Relaxed structures: Sc3Zn2Ga

Biaxial strain was applied to Sc3Zn2Ga in the (0001) plane. Positive strain is tensile. Indices refer to the conventional cell of the ordered crystal (P-3m1). On the cubic axes of the simpler crystal in which Zn and Ga aren't told apart, (0001) is of the type {111}. The atoms and the rest of the lattice relaxed, so that the only stress is the imposed one.

Sc3Zn2Ga (P-3m1), relaxed in HSEsol+SOC:
{"group": "P-3m1", "cell": {"a": 4.68, "c": 5.754}, "sites": [["Ga", "1b", 0, 0, 0.5], ["Sc", "1a", 0, 0, 0], ["Sc", "2d", "1/3", "2/3", 0.3352], ["Zn", "2d", "1/3", "2/3", 0.8473]]}

Sc3Zn2Ga (P-3m1), -1.6% biaxial strain in the (0001) plane, relaxed in r2SCAN:
{"group": "P-3m1", "cell": {"a": 4.636, "c": 5.812}, "sites": [["Ga", "1b", 0, 0, 0.5], ["Sc", "1a", 0, 0, 0], ["Sc", "2d", "1/3", "2/3", 0.335], ["Zn", "2d", "1/3", "2/3", 0.8475]]}

Sc3Zn2Ga (P-3m1), -1.6% biaxial strain in the (0001) plane, relaxed in PBEsol:
{"group": "P-3m1", "cell": {"a": 4.595, "c": 5.759}, "sites": [["Ga", "1b", 0, 0, 0.5], ["Sc", "1a", 0, 0, 0], ["Sc", "2d", "1/3", "2/3", 0.3344], ["Zn", "2d", "1/3", "2/3", 0.8451]]}

Sc3Zn2Ga (P-3m1), -1.6% biaxial strain in the (0001) plane, relaxed in HSE06:
{"group": "P-3m1", "cell": {"a": 4.655, "c": 5.848}, "sites": [["Ga", "1b", 0, 0, 0.5], ["Sc", "1a", 0, 0, 0], ["Sc", "2d", "1/3", "2/3", 0.3355], ["Zn", "2d", "1/3", "2/3", 0.8484]]}

Sc3Zn2Ga (P-3m1), -1.6% biaxial strain in the (0001) plane, relaxed in HSEsol+SOC:
{"group": "P-3m1", "cell": {"a": 4.605, "c": 5.784}, "sites": [["Ga", "1b", 0, 0, 0.5], ["Sc", "1a", 0, 0, 0], ["Sc", "2d", "1/3", "2/3", 0.3351], ["Zn", "2d", "1/3", "2/3", 0.8478]]}

Sc3Zn2Ga (P-3m1), -0.8% biaxial strain in the (0001) plane, relaxed in r2SCAN:
{"group": "P-3m1", "cell": {"a": 4.673, "c": 5.794}, "sites": [["Ga", "1b", 0, 0, 0.5], ["Sc", "1a", 0, 0, 0], ["Sc", "2d", "1/3", "2/3", 0.3351], ["Zn", "2d", "1/3", "2/3", 0.8473]]}

Sc3Zn2Ga (P-3m1), -0.8% biaxial strain in the (0001) plane, relaxed in PBEsol:
{"group": "P-3m1", "cell": {"a": 4.632, "c": 5.741}, "sites": [["Ga", "1b", 0, 0, 0.5], ["Sc", "1a", 0, 0, 0], ["Sc", "2d", "1/3", "2/3", 0.3345], ["Zn", "2d", "1/3", "2/3", 0.8451]]}

Sc3Zn2Ga (P-3m1), -0.8% biaxial strain in the (0001) plane, relaxed in HSE06:
{"group": "P-3m1", "cell": {"a": 4.693, "c": 5.832}, "sites": [["Ga", "1b", 0, 0, 0.5], ["Sc", "1a", 0, 0, 0], ["Sc", "2d", "1/3", "2/3", 0.3355], ["Zn", "2d", "1/3", "2/3", 0.8481]]}

Sc3Zn2Ga (P-3m1), -0.8% biaxial strain in the (0001) plane, relaxed in HSEsol+SOC:
{"group": "P-3m1", "cell": {"a": 4.642, "c": 5.768}, "sites": [["Ga", "1b", 0, 0, 0.5], ["Sc", "1a", 0, 0, 0], ["Sc", "2d", "1/3", "2/3", 0.3352], ["Zn", "2d", "1/3", "2/3", 0.8476]]}

Sc3Zn2Ga (P-3m1), +0.8% biaxial strain in the (0001) plane, relaxed in r2SCAN:
{"group": "P-3m1", "cell": {"a": 4.749, "c": 5.763}, "sites": [["Ga", "1b", 0, 0, 0.5], ["Sc", "1a", 0, 0, 0], ["Sc", "2d", "1/3", "2/3", 0.3353], ["Zn", "2d", "1/3", "2/3", 0.8468]]}

Sc3Zn2Ga (P-3m1), +0.8% biaxial strain in the (0001) plane, relaxed in PBEsol:
{"group": "P-3m1", "cell": {"a": 4.707, "c": 5.709}, "sites": [["Ga", "1b", 0, 0, 0.5], ["Sc", "1a", 0, 0, 0], ["Sc", "2d", "1/3", "2/3", 0.3349], ["Zn", "2d", "1/3", "2/3", 0.8449]]}

Sc3Zn2Ga (P-3m1), +0.8% biaxial strain in the (0001) plane, relaxed in HSE06:
{"group": "P-3m1", "cell": {"a": 4.768, "c": 5.804}, "sites": [["Ga", "1b", 0, 0, 0.5], ["Sc", "1a", 0, 0, 0], ["Sc", "2d", "1/3", "2/3", 0.3356], ["Zn", "2d", "1/3", "2/3", 0.8476]]}

Sc3Zn2Ga (P-3m1), +0.8% biaxial strain in the (0001) plane, relaxed in HSEsol+SOC:
{"group": "P-3m1", "cell": {"a": 4.717, "c": 5.741}, "sites": [["Ga", "1b", 0, 0, 0.5], ["Sc", "1a", 0, 0, 0], ["Sc", "2d", "1/3", "2/3", 0.3353], ["Zn", "2d", "1/3", "2/3", 0.8471]]}

Sc3Zn2Ga (P-3m1), +1.6% biaxial strain in the (0001) plane, relaxed in r2SCAN:
{"group": "P-3m1", "cell": {"a": 4.786, "c": 5.749}, "sites": [["Ga", "1b", 0, 0, 0.5], ["Sc", "1a", 0, 0, 0], ["Sc", "2d", "1/3", "2/3", 0.3355], ["Zn", "2d", "1/3", "2/3", 0.8466]]}

Sc3Zn2Ga (P-3m1), +1.6% biaxial strain in the (0001) plane, relaxed in PBEsol:
{"group": "P-3m1", "cell": {"a": 4.745, "c": 5.696}, "sites": [["Ga", "1b", 0, 0, 0.5], ["Sc", "1a", 0, 0, 0], ["Sc", "2d", "1/3", "2/3", 0.335], ["Zn", "2d", "1/3", "2/3", 0.8447]]}

Sc3Zn2Ga (P-3m1), +1.6% biaxial strain in the (0001) plane, relaxed in HSE06:
{"group": "P-3m1", "cell": {"a": 4.806, "c": 5.791}, "sites": [["Ga", "1b", 0, 0, 0.5], ["Sc", "1a", 0, 0, 0], ["Sc", "2d", "1/3", "2/3", 0.3356], ["Zn", "2d", "1/3", "2/3", 0.8473]]}

Sc3Zn2Ga (P-3m1), +1.6% biaxial strain in the (0001) plane, relaxed in HSEsol+SOC:
{"group": "P-3m1", "cell": {"a": 4.755, "c": 5.728}, "sites": [["Ga", "1b", 0, 0, 0.5], ["Sc", "1a", 0, 0, 0], ["Sc", "2d", "1/3", "2/3", 0.3353], ["Zn", "2d", "1/3", "2/3", 0.8469]]}

Sc3Zn2Ga (P-3m1), +1.6% biaxial strain in the (0001) plane, other dimensions held, relaxed in r2SCAN:
{"group": "P-3m1", "cell": {"a": 4.786, "c": 5.777}, "sites": [["Ga", "1b", 0, 0, 0.5], ["Sc", "1a", 0, 0, 0], ["Sc", "2d", "1/3", "2/3", 0.3355], ["Zn", "2d", "1/3", "2/3", 0.847]]}

Sc3Zn2Ga (P-3m1), +1.6% biaxial strain in the (0001) plane, other dimensions held, relaxed in PBEsol:
{"group": "P-3m1", "cell": {"a": 4.745, "c": 5.724}, "sites": [["Ga", "1b", 0, 0, 0.5], ["Sc", "1a", 0, 0, 0], ["Sc", "2d", "1/3", "2/3", 0.335], ["Zn", "2d", "1/3", "2/3", 0.8451]]}

Sc3Zn2Ga (P-3m1), +1.6% biaxial strain in the (0001) plane, other dimensions held, relaxed in HSE06:
{"group": "P-3m1", "cell": {"a": 4.806, "c": 5.818}, "sites": [["Ga", "1b", 0, 0, 0.5], ["Sc", "1a", 0, 0, 0], ["Sc", "2d", "1/3", "2/3", 0.3357], ["Zn", "2d", "1/3", "2/3", 0.8477]]}

Sc3Zn2Ga (P-3m1), +1.6% biaxial strain in the (0001) plane, other dimensions held, relaxed in HSEsol+SOC:
{"group": "P-3m1", "cell": {"a": 4.755, "c": 5.754}, "sites": [["Ga", "1b", 0, 0, 0.5], ["Sc", "1a", 0, 0, 0], ["Sc", "2d", "1/3", "2/3", 0.3354], ["Zn", "2d", "1/3", "2/3", 0.8473]]}
